Magnetic moments of RbMn2F5 (Imma)

The starting structure is that of CsPd2F5 (Imma), with Pd replaced by Mn, and Cs replaced by Rb.

Method
VASP relaxed the atoms and the lattice in PBE+U, with PBE PAW potentials (F, Mn_pv, Rb_sv), a 520 eV cutoff, Gaussian smearing of 0.05 eV, U = 3.9 eV on Mn d and 5×5×5 k-points along the computed cell's own vectors. r2SCAN was run once at that geometry, with no U, from the same starting spins. The spins are collinear and spin–orbit coupling is left out, so no moment has an orbital part. An atom's moment is the part within a sphere round it, so the atoms' moments needn't add up to the cell's. In a test, such moments on V to Ni lay typically 0.2 to 0.4 μB from measured ordered moments. In a test, a search of spin orders like the one below ended with antiparallel spins for three in four known antiferromagnets, and with parallel ones for seven in eight ferromagnets.

Computing times, on virtual CPUs of a shared server
Method | k-points | Work | Runs | Total CPU time
PBE+U (VASP) | 5×5×5 | 1 cell of 16 atoms, relaxed | 7 | 4.2 h
r2SCAN (VASP) | 5×5×5 | 1 cell of 16 atoms, fixed geometry | 1 | 3.1 h
A total includes any relaxation, mostly from another method's geometry, and further runs for band edges, spin states, other properties or references, whose cells and meshes can differ.

A machine-learned potential finds that the relaxed structure, once disturbed, distorts and gains about 77 meV per atom or more. The PBE+U formation energy is against the pure elements, each relaxed by the same method but with no U on Mn. It includes the fitted corrections of Wang et al. (2021) that the Materials Project uses: −0.462 eV for each F and −1.668 eV for each Mn. In a test on known compounds, such values lay typically 0.05 eV per atom from measured enthalpies, and over 0.18 in one case of ten. It doesn't show whether the crystal is stable against other compounds.

Structure
The crystal is orthorhombic (Imma). Its 16-atom cell in fractional coordinates:
a, b, c = 7.561, 7.561, 7.561 Å; α, β, γ = 129.26°, 118.16°, 83.99°
F 0.4455 0.1326 0.8226
F 0.5545 0.3771 0.6871
F 0.19 0.8674 0.8129
F 0.81 0.6229 0.6774
F 0.5545 0.8674 0.1774
F 0.4455 0.6229 0.3129
F 0.8224 0.5724 0.25
F 0.1776 0.4276 0.75
F 0.19 0.3771 0.3226
F 0.81 0.1326 0.1871
Mn 0.5 0.5 0.5
Mn 0.5 0 0
Mn 0.5 0.5 0
Mn 0 0.5 0.5
Rb 0.8498 0.0998 0.75
Rb 0.1502 0.9002 0.25

Spin moments in μB, in the same order of atoms:
PBE+U: −0.01 0.04 −0.04 0.01 −0.01 0.04 0.00 0.00 0.01 −0.04 4.58 −4.58 4.67 −4.67 0.00 0.00
r2SCAN: −0.01 0.06 −0.06 0.01 −0.01 0.06 0.00 0.00 0.01 −0.06 4.48 −4.48 4.60 −4.60 0.00 0.00

Results
Net spin moment of the 16-atom cell: PBE+U gives 0.00 μB, r2SCAN gives 0.00 μB
Formation energy: PBE+U gives −2.884 eV/atom
Volume: PBE+U gives 17.69 Å³ per atom

In PBE+U the state given has antiparallel spins that cancel, and a gap at the computed k-points. Its spins started with sizes of 5 μB on Mn. The crystal was first relaxed from a start with parallel spins, and two other patterns of signs were then tried at that geometry. The lower lay 30 meV per atom of Mn below the first state, so it was relaxed in its turn and is the one given. The first had parallel spins, with a net moment of 20.00 μB for this cell. An order that wasn't tried may lie lower. The relaxation kept the symmetry of the atoms and their starting spins. Any distortions of under 0.02 Å were then averaged out.